Relaxed structures: Re2MoO9

The Mo and Re atoms of Re2MoO9 were arranged in different patterns on the sites that they share. All patterns used one cell of 24 atoms with 6 of these sites, and the atoms and the lattice relaxed.

Re2MoO9 (P4/mmm), relaxed in PBE (GPAW):
{"group": "P4/mmm", "cell": {"a": 3.782, "c": 11.369}, "sites": [["Mo", "1a", 0, 0, 0], ["O", "1b", 0, 0, 0.5], ["O", "2f", 0, 0.5, 0], ["O", "2g", 0, 0, 0.1705], ["O", "4i", 0, 0.5, 0.3349], ["Re", "2g", 0, 0, 0.3333]]}

Re2MoO9 (I4/mmm), I4/mmm order with 56% unlike pairs, relaxed in PBE (GPAW):
{"group": "I4/mmm", "cell": {"a": 5.351, "c": 22.721}, "sites": [["Mo", "4e", 0, 0, 0.4173], ["O", "2a", 0, 0, 0], ["O", "2b", 0, 0, 0.5], ["O", "4e", 0, 0, 0.1667], ["O", "4e", 0, 0, 0.3317], ["O", "8f", 0.25, 0.25, 0.25], ["O", "16m", 0.2476, 0.2476, 0.0836], ["Re", "4e", 0, 0, 0.0836], ["Re", "4e", 0, 0, 0.2507]]}
